Relaxed structures: CaY2Au3

In CaY2Au3, every Y atom was replaced by Sc or Lu. Each began in the structure of CaY2Au3, and the atoms and the lattice relaxed within its symmetry.

CaY2Au3 (P4/mmm), relaxed in WC (Quantum ESPRESSO):
{"group": "P4/mmm", "cell": {"a": 3.566, "c": 10.718}, "sites": [["Au", "1d", 0.5, 0.5, 0.5], ["Au", "2h", 0.5, 0.5, 0.1816], ["Ca", "1a", 0, 0, 0], ["Y", "2g", 0, 0, 0.333]]}

CaY2Au3 (P4/mmm), relaxed in rSCAN (VASP):
{"group": "P4/mmm", "cell": {"a": 3.596, "c": 10.833}, "sites": [["Au", "1d", 0.5, 0.5, 0.5], ["Au", "2h", 0.5, 0.5, 0.1821], ["Ca", "1a", 0, 0, 0], ["Y", "2g", 0, 0, 0.3329]]}

CaY2Au3 (P4/mmm), relaxed in SCAN+rVV10 (VASP):
{"group": "P4/mmm", "cell": {"a": 3.554, "c": 10.736}, "sites": [["Au", "1d", 0.5, 0.5, 0.5], ["Au", "2h", 0.5, 0.5, 0.1809], ["Ca", "1a", 0, 0, 0], ["Y", "2g", 0, 0, 0.3329]]}

CaY2Au3 (P4/mmm), relaxed in rev-vdW-DF2 (CP2K):
{"group": "P4/mmm", "cell": {"a": 3.59, "c": 10.787}, "sites": [["Au", "1d", 0.5, 0.5, 0.5], ["Au", "2h", 0.5, 0.5, 0.1818], ["Ca", "1a", 0, 0, 0], ["Y", "2g", 0, 0, 0.3334]]}

CaSc2Au3 (P4/mmm), relaxed in PBEsol (our DFT code):
{"group": "P4/mmm", "cell": {"a": 3.418, "c": 10.361}, "sites": [["Au", "1d", 0.5, 0.5, 0.5], ["Au", "2h", 0.5, 0.5, 0.1985], ["Ca", "1a", 0, 0, 0], ["Sc", "2g", 0, 0, 0.339]]}

CaSc2Au3 (P4/mmm), relaxed in WC (Quantum ESPRESSO):
{"group": "P4/mmm", "cell": {"a": 3.42, "c": 10.374}, "sites": [["Au", "1d", 0.5, 0.5, 0.5], ["Au", "2h", 0.5, 0.5, 0.1981], ["Ca", "1a", 0, 0, 0], ["Sc", "2g", 0, 0, 0.3389]]}

CaSc2Au3 (P4/mmm), relaxed in rSCAN (VASP):
{"group": "P4/mmm", "cell": {"a": 3.446, "c": 10.469}, "sites": [["Au", "1d", 0.5, 0.5, 0.5], ["Au", "2h", 0.5, 0.5, 0.1976], ["Ca", "1a", 0, 0, 0], ["Sc", "2g", 0, 0, 0.3384]]}

CaSc2Au3 (P4/mmm), relaxed in SCAN+rVV10 (VASP):
{"group": "P4/mmm", "cell": {"a": 3.413, "c": 10.325}, "sites": [["Au", "1d", 0.5, 0.5, 0.5], ["Au", "2h", 0.5, 0.5, 0.1982], ["Ca", "1a", 0, 0, 0], ["Sc", "2g", 0, 0, 0.3393]]}

CaSc2Au3 (P4/mmm), relaxed in rev-vdW-DF2 (CP2K):
{"group": "P4/mmm", "cell": {"a": 3.443, "c": 10.401}, "sites": [["Au", "1d", 0.5, 0.5, 0.5], ["Au", "2h", 0.5, 0.5, 0.1982], ["Ca", "1a", 0, 0, 0], ["Sc", "2g", 0, 0, 0.3396]]}

CaLu2Au3 (P4/mmm), relaxed in PBEsol (our DFT code):
{"group": "P4/mmm", "cell": {"a": 3.516, "c": 10.536}, "sites": [["Au", "1d", 0.5, 0.5, 0.5], ["Au", "2h", 0.5, 0.5, 0.1885], ["Ca", "1a", 0, 0, 0], ["Lu", "2g", 0, 0, 0.3363]]}

CaLu2Au3 (P4/mmm), relaxed in rSCAN (VASP):
{"group": "P4/mmm", "cell": {"a": 3.543, "c": 10.67}, "sites": [["Au", "1d", 0.5, 0.5, 0.5], ["Au", "2h", 0.5, 0.5, 0.1877], ["Ca", "1a", 0, 0, 0], ["Lu", "2g", 0, 0, 0.3357]]}

CaLu2Au3 (P4/mmm), relaxed in SCAN+rVV10 (VASP):
{"group": "P4/mmm", "cell": {"a": 3.499, "c": 10.475}, "sites": [["Au", "1d", 0.5, 0.5, 0.5], ["Au", "2h", 0.5, 0.5, 0.1898], ["Ca", "1a", 0, 0, 0], ["Lu", "2g", 0, 0, 0.3366]]}

CaSc2Au3 (P4/mmm), held on the lattice of CaY2Au3, relaxed in r2SCAN (our DFT code):
{"group": "P4/mmm", "cell": {"a": 3.593, "c": 10.83}, "sites": [["Au", "1d", 0.5, 0.5, 0.5], ["Au", "2h", 0.5, 0.5, 0.2099], ["Ca", "1a", 0, 0, 0], ["Sc", "2g", 0, 0, 0.3419]]}

CaSc2Au3 (P4/mmm), held on the lattice of CaY2Au3, relaxed in PBEsol (our DFT code):
{"group": "P4/mmm", "cell": {"a": 3.563, "c": 10.705}, "sites": [["Au", "1d", 0.5, 0.5, 0.5], ["Au", "2h", 0.5, 0.5, 0.2103], ["Ca", "1a", 0, 0, 0], ["Sc", "2g", 0, 0, 0.3422]]}

CaSc2Au3 (P4/mmm), held on the lattice of CaY2Au3, relaxed in rSCAN (VASP):
{"group": "P4/mmm", "cell": {"a": 3.596, "c": 10.833}, "sites": [["Au", "1d", 0.5, 0.5, 0.5], ["Au", "2h", 0.5, 0.5, 0.2093], ["Ca", "1a", 0, 0, 0], ["Sc", "2g", 0, 0, 0.3418]]}

CaSc2Au3 (P4/mmm), held on the lattice of CaY2Au3, relaxed in SCAN+rVV10 (VASP):
{"group": "P4/mmm", "cell": {"a": 3.554, "c": 10.736}, "sites": [["Au", "1d", 0.5, 0.5, 0.5], ["Au", "2h", 0.5, 0.5, 0.2085], ["Ca", "1a", 0, 0, 0], ["Sc", "2g", 0, 0, 0.3414]]}
